Relaxed structures: Ca2HfZrSb4

In Ca2HfZrSb4, one Sb atom in 16 (next to 3 Ca, 1 Hf and 2 Zr) was replaced by As, Se or Bi. All runs used one cell of 32 atoms, in which the atoms and the lattice relaxed.

Ca2HfZrSb4 (P2/m), relaxed in HSE06:
{"group": "P2/m", "cell": {"a": 7.281, "b": 4.203, "c": 7.715, "beta": 108.32}, "sites": [["Ca", "1a", 0, 0, 0], ["Ca", "1e", 0.5, 0.5, 0], ["Hf", "1f", 0, 0.5, 0.5], ["Sb", "2m", 0.2402, 0, 0.7248], ["Sb", "2n", 0.2568, 0.5, 0.2745], ["Zr", "1g", 0.5, 0, 0.5]]}

As substituting for Sb (next to 3 Ca, 1 Hf and 2 Zr) in Ca2HfZrSb4 (P2/m), 1 in 16, relaxed in r2SCAN:
32
Lattice="-4.8498 0 -7.2756 7.2752 8.4036 -0.003 7.2752 -8.4036 -0.003" pbc="T T T"
Ca 2.461 -8.337 -7.206
Ca 2.461 -4.268 -7.206
Ca -1.264 2.101 -7.226
Sb 7.284 -4.204 -5.291
Sb 3.628 -2.103 -5.292
Sb 0.009 0.002 -5.288
Sb 7.287 0.004 -5.288
Sb 3.628 2.101 -5.289
Sb 7.287 4.198 -5.288
Sb 3.628 6.305 -5.292
As 3.618 -6.303 -5.219
Zr 4.8 -8.318 -3.708
Zr 4.8 -4.288 -3.708
Hf 8.583 2.101 -3.709
Hf 1.208 -2.102 -3.641
Hf 8.483 -2.1 -3.644
Zr 4.858 -0.008 -3.621
Hf 1.215 2.101 -3.646
Zr 4.858 4.209 -3.621
Sb 6.081 -6.303 -1.986
Sb 2.409 -4.203 -2.002
Sb 6.071 -2.164 -2.003
Sb 2.404 0.003 -1.987
Sb 9.684 0.002 -2.005
Sb 6.105 2.101 -2.003
Sb 2.404 4.199 -1.987
Sb 6.071 6.366 -2.003
Ca 3.646 -2.105 -0.01
Ca 10.921 -2.096 -0.013
Ca 7.261 -0.017 -0.02
Ca 10.908 2.101 -0.009
Ca 7.261 4.219 -0.02

As substituting for Sb (next to 3 Ca, 1 Hf and 2 Zr) in Ca2HfZrSb4 (P2/m), 1 in 16, relaxed in PBEsol:
32
Lattice="-4.7377 0 -7.2349 7.1234 8.2688 -0.0139 7.1234 -8.2688 -0.0139" pbc="T T T"
Ca 2.422 -8.197 -7.167
Ca 2.422 -4.206 -7.167
Ca -1.23 2.067 -7.186
Sb 7.143 -4.133 -5.289
Sb 3.565 -2.065 -5.284
Sb 0.02 -0.002 -5.275
Sb 7.133 0.003 -5.286
Sb 3.566 2.067 -5.279
Sb 7.133 4.132 -5.286
Sb 3.565 6.199 -5.284
As 3.553 -6.202 -5.22
Zr 4.703 -8.178 -3.704
Zr 4.703 -4.225 -3.704
Hf 8.408 2.067 -3.709
Hf 1.191 -2.072 -3.627
Hf 8.314 -2.062 -3.641
Zr 4.762 -0.012 -3.606
Hf 1.194 2.067 -3.632
Zr 4.762 4.146 -3.606
Sb 5.957 -6.202 -1.976
Sb 2.365 -4.137 -1.985
Sb 5.945 -2.142 -1.992
Sb 2.355 0.002 -1.969
Sb 9.488 0.003 -1.999
Sb 5.98 2.067 -1.991
Sb 2.355 4.132 -1.969
Sb 5.945 6.276 -1.992
Ca 3.569 -2.069 -0.016
Ca 10.693 -2.065 -0.03
Ca 7.11 -0.02 -0.033
Ca 10.681 2.067 -0.028
Ca 7.11 4.154 -0.033

As substituting for Sb (next to 3 Ca, 1 Hf and 2 Zr) in Ca2HfZrSb4 (P2/m), 1 in 16, relaxed in HSE06:
32
Lattice="-4.8363 0 -7.2905 7.254 8.3778 -0.0024 7.254 -8.3778 -0.0024" pbc="T T T"
Ca 2.453 -8.314 -7.22
Ca 2.453 -4.252 -7.22
Ca -1.258 2.094 -7.241
Sb 7.258 -4.189 -5.298
Sb 3.621 -2.095 -5.295
Sb 0.004 0.001 -5.295
Sb 7.26 0.004 -5.295
Sb 3.622 2.094 -5.291
Sb 7.26 4.185 -5.295
Sb 3.621 6.284 -5.295
As 3.613 -6.283 -5.224
Zr 4.786 -8.291 -3.716
Zr 4.786 -4.275 -3.716
Hf 1.211 2.094 -3.654
Hf 8.555 2.094 -3.715
Hf 1.203 -2.097 -3.647
Hf 8.457 -2.092 -3.65
Zr 4.845 -0.008 -3.626
Zr 4.845 4.197 -3.626
Sb 6.059 -6.283 -1.996
Sb 2.407 -4.191 -2.01
Sb 6.047 -2.16 -2.014
Sb 2.401 0.004 -1.995
Sb 9.661 0.002 -2.012
Sb 6.084 2.094 -2.013
Sb 2.401 4.185 -1.995
Sb 6.047 6.349 -2.014
Ca 3.635 -2.099 -0.01
Ca 10.889 -2.09 -0.012
Ca 7.24 -0.018 -0.02
Ca 10.875 2.094 -0.008
Ca 7.24 4.207 -0.02

Se substituting for Sb (next to 3 Ca, 1 Hf and 2 Zr) in Ca2HfZrSb4 (P2/m), 1 in 16, relaxed in r2SCAN:
32
Lattice="-4.8531 0 -7.2695 7.2775 8.4001 -0.0013 7.2775 -8.4001 -0.0013" pbc="T T T"
Ca 2.451 -8.349 -7.218
Ca 2.451 -4.251 -7.218
Ca -1.247 2.1 -7.237
Sb 7.283 -4.201 -5.29
Sb 3.629 -2.105 -5.298
Sb 0.006 0.001 -5.289
Sb 7.292 0.008 -5.286
Sb 3.616 2.1 -5.294
Sb 7.292 4.192 -5.286
Sb 3.629 6.305 -5.298
Se 3.612 -6.3 -5.232
Zr 4.855 -4.205 -3.651
Hf 8.496 2.1 -3.654
Hf 1.218 -2.108 -3.641
Hf 8.496 -2.092 -3.643
Zr -2.423 0.005 -3.649
Zr 4.841 -0.001 -3.635
Hf 1.206 2.1 -3.637
Zr 4.841 4.201 -3.635
Sb 6.073 -6.3 -1.981
Sb 2.417 -4.209 -2.008
Sb 6.082 -2.137 -1.99
Sb 2.406 0.005 -1.978
Sb 9.694 0.009 -2.009
Sb 6.086 2.1 -1.991
Sb 2.406 4.195 -1.978
Sb 6.082 6.337 -1.99
Ca 3.647 -2.107 -0.012
Ca 10.925 -2.093 -0.013
Ca 7.269 -0.009 -0.018
Ca 10.906 2.1 -0.005
Ca 7.269 4.209 -0.018

Se substituting for Sb (next to 3 Ca, 1 Hf and 2 Zr) in Ca2HfZrSb4 (P2/m), 1 in 16, relaxed in PBEsol:
32
Lattice="-4.7628 0 -7.231 7.145 8.2541 -0.0031 7.145 -8.2541 -0.0031" pbc="T T T"
Ca 2.41 -8.199 -7.169
Ca 2.41 -4.183 -7.169
Ca -1.228 2.064 -7.195
Sb 7.153 -4.126 -5.277
Sb 3.569 -2.065 -5.281
Sb 0.008 -0.001 -5.274
Sb 7.151 0.008 -5.271
Sb 3.56 2.064 -5.274
Sb 7.151 4.119 -5.271
Sb 3.569 6.193 -5.281
Se 3.55 -6.191 -5.207
Zr 4.755 -8.225 -3.648
Zr 4.755 -4.156 -3.648
Hf 1.195 -2.072 -3.625
Hf 8.34 -2.055 -3.628
Zr 4.756 -0.007 -3.609
Hf 1.189 2.064 -3.623
Hf 8.36 2.064 -3.647
Zr 4.756 4.134 -3.609
Sb 5.968 -6.191 -1.961
Sb 2.375 -4.133 -1.986
Sb 5.97 -2.112 -1.972
Sb 2.36 0.002 -1.958
Sb 9.52 0.006 -1.989
Sb 5.975 2.064 -1.972
Sb 2.36 4.125 -1.958
Sb 5.97 6.239 -1.972
Ca 3.583 -2.069 -0.015
Ca 10.728 -2.058 -0.018
Ca 7.136 -0.012 -0.023
Ca 10.708 2.064 -0.011
Ca 7.136 4.139 -0.023

Se substituting for Sb (next to 3 Ca, 1 Hf and 2 Zr) in Ca2HfZrSb4 (P2/m), 1 in 16, relaxed in HSE06:
32
Lattice="-4.8334 0 -7.2886 7.2497 8.3727 -0.0024 7.2497 -8.3727 -0.0024" pbc="T T T"
Ca -1.234 2.093 -7.261
Ca 2.44 -8.327 -7.239
Ca 2.44 -4.232 -7.239
Sb 7.25 -4.186 -5.303
Sb 3.621 -2.098 -5.306
Sb 0 0 -5.301
Sb 7.26 0.009 -5.299
Sb 3.609 2.093 -5.303
Sb 7.26 4.177 -5.299
Sb 3.621 6.284 -5.306
Se 3.606 -6.28 -5.23
Zr 4.836 -4.194 -3.662
Hf 1.213 -2.103 -3.652
Hf 8.463 -2.083 -3.654
Zr -2.414 0.008 -3.659
Hf 8.47 2.093 -3.668
Zr 4.822 0 -3.644
Hf 1.203 2.093 -3.649
Zr 4.822 4.186 -3.644
Sb 6.048 -6.28 -1.992
Sb 2.412 -4.194 -2.016
Sb 6.053 -2.13 -2.004
Sb 2.4 0.005 -1.987
Sb 9.661 0.008 -2.019
Sb 6.062 2.093 -2.005
Sb 2.4 4.181 -1.987
Sb 6.053 6.317 -2.004
Ca 3.634 -2.1 -0.012
Ca 10.883 -2.086 -0.015
Ca 7.24 -0.01 -0.019
Ca 10.864 2.093 -0.007
Ca 7.24 4.196 -0.019

Bi substituting for Sb (next to 3 Ca, 1 Hf and 2 Zr) in Ca2HfZrSb4 (P2/m), 1 in 16, relaxed in r2SCAN:
32
Lattice="-4.8772 0 -7.3177 7.3132 8.444 -0.0009 7.3132 -8.444 -0.0009" pbc="T T T"
Ca -1.224 -2.109 -7.314
Ca 6.089 -2.113 -7.314
Ca 2.44 0.003 -7.312
Ca 6.095 2.111 -7.316
Ca 2.44 4.219 -7.312
Bi 3.643 -6.333 -5.352
Sb 7.327 -4.221 -5.304
Sb 3.64 -2.112 -5.314
Sb 0.014 -0.001 -5.303
Sb 7.329 0 -5.305
Sb 3.638 2.111 -5.317
Sb 7.329 4.223 -5.305
Sb 3.64 6.334 -5.314
Hf 1.22 -2.111 -3.658
Hf 8.533 -2.111 -3.659
Zr 4.871 0.005 -3.666
Hf 1.217 2.111 -3.657
Zr 4.871 4.217 -3.666
Zr 4.887 -4.198 -3.638
Hf 8.508 2.111 -3.64
Zr 4.887 8.42 -3.638
Sb 6.107 -6.333 -2.004
Sb 2.423 -4.222 -2.009
Sb 6.108 -2.091 -2.003
Sb 2.424 0 -2.013
Sb 9.736 0 -2.01
Sb 6.105 2.111 -2.002
Sb 2.424 4.222 -2.013
Sb 6.108 6.313 -2.003
Ca 7.299 -4.195 -0.025
Ca 3.682 2.111 -0.02
Ca 7.299 8.417 -0.025

Bi substituting for Sb (next to 3 Ca, 1 Hf and 2 Zr) in Ca2HfZrSb4 (P2/m), 1 in 16, relaxed in PBEsol:
32
Lattice="-4.7638 0 -7.2783 7.1597 8.3076 -0.012 7.1597 -8.3076 -0.012" pbc="T T T"
Ca -1.187 -2.076 -7.279
Ca 5.972 -2.078 -7.291
Ca 2.4 0.004 -7.283
Ca 5.978 2.077 -7.293
Ca 2.4 4.149 -7.283
Bi 3.578 -6.231 -5.343
Sb 7.178 -4.154 -5.304
Sb 3.573 -2.079 -5.307
Sb 0.018 0 -5.292
Sb 7.183 0 -5.305
Sb 3.571 2.077 -5.312
Sb 7.183 4.154 -5.305
Sb 3.573 6.233 -5.307
Hf 8.359 -2.078 -3.655
Zr 4.773 0.006 -3.66
Zr 4.773 4.148 -3.66
Zr 4.793 -4.125 -3.626
Hf 1.2 -2.076 -3.643
Hf 1.197 2.077 -3.642
Hf 8.332 2.077 -3.635
Zr 4.793 8.279 -3.626
Sb 5.979 -6.231 -1.993
Sb 2.377 -4.153 -1.992
Sb 5.98 -2.051 -1.991
Sb 2.379 0 -1.996
Sb 9.536 0 -2.004
Sb 5.976 2.077 -1.992
Sb 2.379 4.154 -1.996
Sb 5.98 6.205 -1.991
Ca 7.144 -4.124 -0.04
Ca 3.607 2.077 -0.028
Ca 7.144 8.278 -0.04

Bi substituting for Sb (next to 3 Ca, 1 Hf and 2 Zr) in Ca2HfZrSb4 (P2/m), 1 in 16, relaxed in HSE06:
32
Lattice="-4.8615 0 -7.3329 7.2896 8.4179 -0.0009 7.2896 -8.4179 -0.0009" pbc="T T T"
Ca -1.22 -2.103 -7.328
Ca 6.069 -2.106 -7.329
Ca 2.432 0.003 -7.327
Ca 6.075 2.104 -7.331
Ca 2.432 4.205 -7.327
Bi 3.636 -6.313 -5.356
Sb 7.299 -4.209 -5.311
Sb 3.632 -2.105 -5.318
Sb 0.009 0 -5.31
Sb 7.3 -0.001 -5.313
Sb 3.63 2.104 -5.322
Sb 7.3 4.21 -5.313
Sb 3.632 6.314 -5.318
Hf 1.216 -2.104 -3.665
Hf 8.506 -2.105 -3.666
Zr 4.855 0.004 -3.674
Hf 1.213 2.104 -3.664
Zr 4.855 4.205 -3.674
Zr 4.872 -4.185 -3.646
Hf 8.481 2.104 -3.649
Zr 4.872 8.394 -3.646
Sb 6.082 -6.313 -2.015
Sb 2.42 -4.209 -2.016
Sb 6.083 -2.083 -2.013
Sb 2.421 0 -2.021
Sb 9.71 0 -2.017
Sb 6.08 2.104 -2.014
Sb 2.421 4.209 -2.021
Sb 6.083 6.292 -2.013
Ca 7.275 -4.183 -0.026
Ca 3.671 2.104 -0.02
Ca 7.275 8.392 -0.026
